Relaxed structures: NbMoS4

One point defect at a time was put into NbMoS4: S vacancy (next to 3 Nb); S vacancy (next to 3 Mo); Mo vacancy. The perfect cell has 24 atoms. Its lattice was held, and the atoms relaxed.

A neutral S vacancy (next to 3 Mo) in NbMoS4 (P-6m2), 24-atom cell, relaxed in PBE+D3(BJ):
{"group": "P3m1", "cell": {"a": 6.452, "c": 11.975}, "sites": [["Mo", "1c", "2/3", "1/3", 0.9992], ["Mo", "3d", 0.166, 0.3319, 0.0014], ["Nb", "1a", 0, 0, 0.4988], ["Nb", "3d", 0.5005, 0.0011, 0.4995], ["S", "1a", 0, 0, 0.8766], ["S", "1c", "2/3", "1/3", 0.3654], ["S", "1c", "2/3", "1/3", 0.6329], ["S", "3d", 0.0072, 0.5036, 0.8721], ["S", "3d", 0.1666, 0.3332, 0.6321], ["S", "3d", 0.167, 0.3339, 0.3662], ["S", "3d", 0.5016, 0.0032, 0.1282]]}
